Relaxed structures: WMo2

Films of WMo2 with (001) faces were cut to different thicknesses. Each has the bulk's composition, and bare surfaces. Indices refer to the conventional cell of the ordered crystal (Fmmm). On the cubic axes of the simpler crystal in which Mo and W aren't told apart, (001) is of the type {110}. The in-plane lattice was held at the bulk's, and all atoms relaxed.

The (001) surface of WMo2 (Fmmm), 6.7 Å film, relaxed in PBE (VASP):
3
Lattice="2.7447 0 0 -0.9146 2.5878 0 0 0 17.4946" pbc="T T F"
Mo 0.915 1.294 6.583
W 0 0 8.747
Mo 0.915 1.294 10.911

The (001) surface of WMo2 (Fmmm), 13.5 Å film, relaxed in PBE (VASP):
6
Lattice="2.7447 0 0 -0.9146 2.5878 0 0 0 24.2261" pbc="T T F"
Mo 0.915 1.294 6.59
W 0 0 8.737
Mo 0.915 1.294 10.992
Mo 0 0 13.234
W 0.915 1.294 15.489
Mo 0 0 17.636

The (001) surface of WMo2 (Fmmm), 20.2 Å film, relaxed in PBE (VASP):
9
Lattice="2.7447 0 0 -0.9146 2.5878 0 0 0 30.9575" pbc="T T F"
Mo 0.915 1.294 6.59
W 0 0 8.739
Mo 0.915 1.294 10.993
Mo 0 0 13.234
W 0.915 1.294 15.479
Mo 0 0 17.724
Mo 0.915 1.294 19.964
W 0 0 22.219
Mo 0.915 1.294 24.367
